Crystal record: Sc4NbTe4 (C2/m)

This crystal was built from Sc4SbTe4 (C2/m) by replacing Sb by Nb.

How was it computed?
The geometry is from r2SCAN (our DFT code, 500 eV cutoff) under symmetry constraints. Values from the hybrid HSE06 (our DFT code) and PBEsol (our DFT code) follow a separate relaxation.

Computing times, on virtual CPUs of a shared Intel Xeon server
Method | k-points | One run
r2SCAN (our DFT code) | 7×7×7 | 4.2 min on 1 CPU
PBEsol (our DFT code) | 7×7×7 | 2.4 min on 1 CPU
OFR2 (VASP) | 7×7×7 | not given
HSE06 (our DFT code) | 7×7×7 | 1.8 min on 12 CPUs
One run is the wall time to compute the 9-atom cell from scratch, at fixed geometry with those k-points, plus any analysis of its bands, orbitals and charges, which differs between methods.

An atom moved by 1.1 Å as the cell relaxed, so its bonds may not be those that it was built with. The cell's proportions changed by 34% as it relaxed. HSE06 tends to make a metal's bands too wide and its moments too large, so a GGA is often nearer to measurement. The density of states is a broadened average over interpolated bands, and can be 20% or more from the value at the Fermi level itself.

Where are the atoms?
The crystal is monoclinic (C2/m). Its primitive cell in POSCAR format:
Sc4NbTe4
1.0
0 -3.9593 0
3.9298 1.9797 6.92
-5.3587 1.9797 5.6559
Sc Nb Te
4 1 4
Direct
0.7465 0.8176 0.6754
0.2535 0.1824 0.3246
0.6275 0.3009 0.9541
0.3725 0.6991 0.0459
0 0 0
0.858 0.452 0.264
0.142 0.548 0.736
0.6039 0.9245 0.2832
0.3961 0.0755 0.7168

What does the calculation predict?
Property | Method and value
Formation energy (eV/atom) | r2SCAN gives −0.992, HSE06 gives −0.992, PBEsol gives −0.876
Volume per atom (Å³) | r2SCAN gives 26.09, HSE06 gives 25.81, PBEsol gives 24.66
Density of states at E_F (states/eV per atom) | r2SCAN gives 0.65, HSE06 gives 0.44, PBEsol gives 0.83
Highest phonon at Γ (cm⁻¹) | r2SCAN gives 242, PBEsol gives 238

It has no band gap in r2SCAN, and the states at the Fermi level are mainly Sc d. It has none in HSE06 either.

What is known of its stability?
At 0 K, r2SCAN finds no imaginary vibration at the zone centre, though the machine-learned potential PET-MAD-S 1.6 finds it unstable, with imaginary vibration in a supercell of 18 atoms (down to 28i cm⁻¹).